Relaxed structures: InAlPSb

In InAlPSb, every Sb atom was replaced by As or Bi. Each began in the structure of InAlPSb, and the atoms and the lattice relaxed within its symmetry.

InAlPSb (Pmc21), relaxed in optB88-vdW (VASP):
{"group": "Pmc2_1", "cell": {"a": 4.213, "b": 7.423, "c": 7.088}, "sites": [["Al", "2b", 0.5, 0.1871, 0.5184], ["In", "2a", 0, 0.3466, 0.9781], ["P", "2a", 0, 0.3282, 0.6117], ["Sb", "2b", 0.5, 0.1541, 0.1418]]}

InAlPSb (Pmc21), relaxed in MS1 (VASP):
{"group": "Pmc2_1", "cell": {"a": 4.192, "b": 7.404, "c": 7.04}, "sites": [["Al", "2b", 0.5, 0.1883, 0.5173], ["In", "2a", 0, 0.3453, 0.9806], ["P", "2a", 0, 0.3297, 0.6128], ["Sb", "2b", 0.5, 0.1539, 0.1393]]}

InAlPAs (Pmc21), relaxed in r2SCAN (our DFT code):
{"group": "Pmc2_1", "cell": {"a": 4.058, "b": 7.078, "c": 6.73}, "sites": [["Al", "2b", 0.5, 0.1699, 0.5061], ["As", "2b", 0.5, 0.1516, 0.141], ["In", "2a", 0, 0.3345, 0.992], ["P", "2a", 0, 0.3219, 0.6109]]}

InAlPAs (Pmc21), relaxed in PBEsol (our DFT code):
{"group": "Pmc2_1", "cell": {"a": 4.049, "b": 7.054, "c": 6.708}, "sites": [["Al", "2b", 0.5, 0.1708, 0.5066], ["As", "2b", 0.5, 0.152, 0.1407], ["In", "2a", 0, 0.3344, 0.9915], ["P", "2a", 0, 0.3228, 0.6112]]}

InAlPAs (Pmc21), relaxed in optB88-vdW (VASP):
{"group": "Pmc2_1", "cell": {"a": 4.082, "b": 7.132, "c": 6.791}, "sites": [["Al", "2b", 0.5, 0.1706, 0.5066], ["As", "2b", 0.5, 0.1508, 0.1419], ["In", "2a", 0, 0.3346, 0.9912], ["P", "2a", 0, 0.3216, 0.6103]]}

InAlPBi (Pmc21), relaxed in PBEsol (our DFT code):
{"group": "Pmc2_1", "cell": {"a": 4.217, "b": 7.474, "c": 7.102}, "sites": [["Al", "2b", 0.5, 0.1962, 0.5228], ["Bi", "2b", 0.5, 0.152, 0.1413], ["In", "2a", 0, 0.3497, 0.9735], ["P", "2a", 0, 0.3338, 0.6124]]}

InAlPBi (Pmc21), relaxed in optB88-vdW (VASP):
{"group": "Pmc2_1", "cell": {"a": 4.249, "b": 7.583, "c": 7.213}, "sites": [["Al", "2b", 0.5, 0.1965, 0.5225], ["Bi", "2b", 0.5, 0.1508, 0.1422], ["In", "2a", 0, 0.3493, 0.9734], ["P", "2a", 0, 0.3336, 0.6118]]}

InAlPBi (Pmc21), relaxed in MS1 (VASP):
{"group": "Pmc2_1", "cell": {"a": 4.223, "b": 7.521, "c": 7.15}, "sites": [["Al", "2b", 0.5, 0.1953, 0.5226], ["Bi", "2b", 0.5, 0.1523, 0.1411], ["In", "2a", 0, 0.3473, 0.9742], ["P", "2a", 0, 0.3341, 0.6121]]}

InAlPAs (Pmc21), held on the lattice of InAlPSb, relaxed in r2SCAN (our DFT code):
{"group": "Pmc2_1", "cell": {"a": 4.194, "b": 7.369, "c": 7.027}, "sites": [["Al", "2b", 0.5, 0.1689, 0.5053], ["As", "2b", 0.5, 0.1519, 0.1399], ["In", "2a", 0, 0.3344, 0.993], ["P", "2a", 0, 0.322, 0.6118]]}

InAlPAs (Pmc21), held on the lattice of InAlPSb, relaxed in PBEsol (our DFT code):
{"group": "Pmc2_1", "cell": {"a": 4.183, "b": 7.332, "c": 6.989}, "sites": [["Al", "2b", 0.5, 0.1697, 0.5058], ["As", "2b", 0.5, 0.1526, 0.1394], ["In", "2a", 0, 0.3348, 0.9926], ["P", "2a", 0, 0.3227, 0.6122]]}

InAlPAs (Pmc21), held on the lattice of InAlPSb, relaxed in optB88-vdW (VASP):
{"group": "Pmc2_1", "cell": {"a": 4.215, "b": 7.421, "c": 7.086}, "sites": [["Al", "2b", 0.5, 0.1695, 0.5058], ["As", "2b", 0.5, 0.151, 0.1409], ["In", "2a", 0, 0.3347, 0.9923], ["P", "2a", 0, 0.3214, 0.611]]}
